Relaxed structures: MnFePt2Ni4

One point defect at a time was put into MnFePt2Ni4: Mn vacancy; Pt-on-Ni antisite (site 1 of 4); Ni vacancy (site 4 of 4). The perfect cell has 32 atoms. Its lattice was held, and the atoms relaxed.

A neutral Mn vacancy in MnFePt2Ni4 (Pmm2), 32-atom cell, spin-polarized, relaxed in r2SCAN:
{"group": "Fmm2", "cell": {"a": 7.424, "b": 14.609, "c": 14.618}, "sites": [["Fe", "4a", 0, 0, 0.256], ["Fe", "4a", 0, 0, 0.7553], ["Fe", "8c", 0, 0.2493, 0.2551], ["Mn", "4a", 0, 0, 0.4949], ["Mn", "8c", 0, 0.2462, 0.4953], ["Ni", "8b", 0.25, 0.25, 0.1319], ["Ni", "8b", 0.25, 0.25, 0.3686], ["Ni", "8c", 0, 0.1241, 0.8685], ["Ni", "8c", 0, 0.1243, 0.3682], ["Ni", "8d", 0.2472, 0, 0.8676], ["Ni", "8d", 0.2484, 0, 0.1326], ["Ni", "16e", 0.2495, 0.1254, 0.7542], ["Pt", "8c", 0, 0.1239, 0.132], ["Pt", "8c", 0, 0.1245, 0.6323], ["Pt", "16e", 0.2417, 0.1209, 0.9945]]}

A neutral Mn vacancy in MnFePt2Ni4 (Pmm2), 32-atom cell, spin-polarized, relaxed in PBEsol:
{"group": "Fmm2", "cell": {"a": 7.34, "b": 14.493, "c": 14.506}, "sites": [["Fe", "4a", 0, 0, 0.2444], ["Fe", "4a", 0, 0, 0.7442], ["Fe", "8c", 0, 0.2493, 0.7449], ["Mn", "4a", 0, 0, 0.5051], ["Mn", "8c", 0, 0.2467, 0.5048], ["Ni", "8b", 0.25, 0.25, 0.1308], ["Ni", "8b", 0.25, 0.25, 0.3689], ["Ni", "8c", 0, 0.1245, 0.6313], ["Ni", "8c", 0, 0.1246, 0.1312], ["Ni", "8d", 0.2487, 0, 0.1319], ["Ni", "8d", 0.2498, 0, 0.8674], ["Ni", "16e", 0.2496, 0.1255, 0.2456], ["Pt", "8c", 0, 0.1239, 0.8688], ["Pt", "8c", 0, 0.1246, 0.3687], ["Pt", "16e", 0.2431, 0.1216, 0.0053]]}

A neutral Pt-on-Ni antisite (site 1 of 4) in MnFePt2Ni4 (Pmm2), 32-atom cell, spin-polarized, relaxed in r2SCAN:
{"group": "Fmm2", "cell": {"a": 7.424, "b": 14.609, "c": 14.618}, "sites": [["Fe", "8b", 0.25, 0.25, 0.0069], ["Fe", "8d", 0.2441, 0, 0.5063], ["Mn", "8b", 0.25, 0.25, 0.244], ["Mn", "8d", 0.2487, 0, 0.2443], ["Ni", "4a", 0, 0, 0.1164], ["Ni", "4a", 0, 0, 0.3825], ["Ni", "4a", 0, 0, 0.6181], ["Ni", "8c", 0, 0.1253, 0.5048], ["Ni", "8c", 0, 0.1275, 0.005], ["Ni", "8c", 0, 0.2493, 0.8825], ["Ni", "8c", 0, 0.25, 0.6175], ["Ni", "16e", 0.25, 0.1248, 0.6177], ["Pt", "4a", 0, 0, 0.8836], ["Pt", "8c", 0, 0.1249, 0.244], ["Pt", "8c", 0, 0.1267, 0.7436], ["Pt", "16e", 0.2449, 0.1284, 0.3828]]}

A neutral Pt-on-Ni antisite (site 1 of 4) in MnFePt2Ni4 (Pmm2), 32-atom cell, spin-polarized, relaxed in PBEsol:
{"group": "Fmm2", "cell": {"a": 7.34, "b": 14.493, "c": 14.506}, "sites": [["Fe", "8b", 0.25, 0.25, 0.493], ["Fe", "8d", 0.2437, 0, 0.9933], ["Mn", "8b", 0.25, 0.25, 0.256], ["Mn", "8d", 0.2483, 0, 0.256], ["Ni", "4a", 0, 0, 0.1185], ["Ni", "4a", 0, 0, 0.3829], ["Ni", "4a", 0, 0, 0.8811], ["Ni", "8c", 0, 0.1252, 0.9948], ["Ni", "8c", 0, 0.1272, 0.4947], ["Ni", "8c", 0, 0.2491, 0.6183], ["Ni", "8c", 0, 0.25, 0.8819], ["Ni", "16e", 0.25, 0.1248, 0.8817], ["Pt", "4a", 0, 0, 0.6173], ["Pt", "8c", 0, 0.1251, 0.2561], ["Pt", "8c", 0, 0.1268, 0.7564], ["Pt", "16e", 0.2446, 0.1283, 0.1181]]}

A neutral Ni vacancy (site 4 of 4) in MnFePt2Ni4 (Pmm2), 32-atom cell, spin-polarized, relaxed in r2SCAN:
{"group": "Fmm2", "cell": {"a": 7.424, "b": 14.609, "c": 14.618}, "sites": [["Fe", "16e", 0.2495, 0.1249, 0.1306], ["Mn", "16e", 0.2498, 0.1249, 0.87], ["Ni", "4a", 0, 0, 0.6292], ["Ni", "8b", 0.25, 0.25, 0.2426], ["Ni", "8c", 0, 0.1234, 0.2412], ["Ni", "8c", 0, 0.1248, 0.5078], ["Ni", "8c", 0, 0.1249, 0.0071], ["Ni", "8c", 0, 0.1253, 0.7421], ["Ni", "8c", 0, 0.2481, 0.1291], ["Ni", "8d", 0.2477, 0, 0.2418], ["Pt", "4a", 0, 0, 0.3702], ["Pt", "4a", 0, 0, 0.8705], ["Pt", "8b", 0.25, 0.25, 0.0077], ["Pt", "8c", 0, 0.2494, 0.3692], ["Pt", "8d", 0.2448, 0, 0.0105]]}

A neutral Ni vacancy (site 4 of 4) in MnFePt2Ni4 (Pmm2), 32-atom cell, spin-polarized, relaxed in PBEsol:
{"group": "Fmm2", "cell": {"a": 7.34, "b": 14.493, "c": 14.506}, "sites": [["Fe", "16e", 0.2494, 0.1248, 0.3693], ["Mn", "16e", 0.2499, 0.1248, 0.6301], ["Ni", "4a", 0, 0, 0.8707], ["Ni", "8b", 0.25, 0.25, 0.2568], ["Ni", "8c", 0, 0.1231, 0.2586], ["Ni", "8c", 0, 0.1245, 0.9932], ["Ni", "8c", 0, 0.1248, 0.7569], ["Ni", "8c", 0, 0.1251, 0.4929], ["Ni", "8c", 0, 0.2493, 0.3707], ["Ni", "8d", 0.2476, 0, 0.2578], ["Pt", "4a", 0, 0, 0.1299], ["Pt", "4a", 0, 0, 0.6291], ["Pt", "8b", 0.25, 0.25, 0.4932], ["Pt", "8c", 0, 0.2495, 0.1307], ["Pt", "8d", 0.2449, 0, 0.4902]]}
